Crystal record: Ba2CuO2F (R-3m)

The starting structure is a calculated one, made by putting other elements into a structure from the Materials Project or the Crystallography Open Database and relaxing it with the learned potential PET-OMat.

How was it computed?
Structure relaxed by r2SCAN in our DFT code. Also run on that structure: the hybrid HSE06 (our DFT code). Relaxed separately: PBEsol (our DFT code) and the machine-learned potential SevenNet-l3i5.

Computing times, on virtual CPUs of a shared AMD EPYC server
Method | k-points | One run
r2SCAN (our DFT code) | 7×7×7 | 49 s on 1 CPU
PBEsol (our DFT code) | 7×7×7 | 29 s on 1 CPU
r2SCAN+D3(BJ)-ATM (our DFT code) | 7×7×7 | 28 s on 1 CPU
TASK (VASP) | 7×7×7 | not given
HSE06 (our DFT code) | 4×4×4 | 50 s on 1 CPU
RS-DDH (our DFT code) | 4×4×4 | 59 s on 1 CPU
HSE06+BSE (VASP) | 7×7×7 | not given
SevenNet-l3i5 | n/a | under 1 s on 1 CPU
One run is the wall time to compute the 6-atom cell from scratch, at fixed geometry with those k-points, plus any analysis of its bands, orbitals and charges, which differs between methods. One run of RS-DDH (our DFT code) leaves out the run for its permittivity. The time of a method with +BSE in its name includes its semilocal bands and screening, but not the run whose gap it borrows.

Where are the atoms?
Trigonal, R-3m (No. 166, hexagonal axes), with a = 4.224 Å, c = 25.068 Å
O 6c (0, 0, 0.0714)
F 3b (0, 0, 1/2)
Cu 3a (0, 0, 0)
Ba 6c (0, 0, 0.2329)

Ba has 3 F at 2.95 and 3 O at 2.54 Å.

What does the calculation predict?
Band gap (eV): r2SCAN gives 2.54, HSE06 gives 3.85, PBEsol gives 2.24
Formation energy (eV/atom): r2SCAN gives −2.578, PBEsol gives −2.400, SevenNet-l3i5 gives −2.391
Volume per atom (Å³): r2SCAN gives 21.52, PBEsol gives 21.05, SevenNet-l3i5 gives 22.67
Mean static permittivity: r2SCAN gives 11.3, PBEsol gives 12.6
Bulk modulus (GPa): PBEsol gives 50, SevenNet-l3i5 gives 41
Harmonic-mean electron mass (m_e): r2SCAN gives 1.157
Mean electronic permittivity: r2SCAN gives 3.49, PBEsol gives 3.75
Shear modulus (GPa): PBEsol gives 13, SevenNet-l3i5 gives 11

In r2SCAN the gap is nearly direct; the valence edge is mainly Cu d and O p. The hybrid RS-DDH in our DFT code disagrees on the band gap, giving 4.86 eV. Excitons were added by the Bethe-Salpeter equation (HSE06+BSE, in VASP), on r2SCAN bands moved rigidly to the gap of HSE06. In tests, such excitons' binding energies lay 10 to 90% above those of published calculations. The ions are held still. In a polar crystal their screening weakens the real binding, at times severalfold if it is well under 1 eV. HSE06's gap is often 1 to 3 eV too narrow in a wide-gap crystal, and about 1 eV in a thin film, which puts the excitons too low by as much, and an index up to 15% too high. In HSE06+BSE, the lowest direct exciton's binding energy is 1.29 eV and the lowest bright exciton's energy is 2.68 eV. The binding energy counts from the smallest direct gap, and that exciton is dark or weak.

What is known of its stability?
At 0 K, r2SCAN finds no imaginary vibration at the zone centre.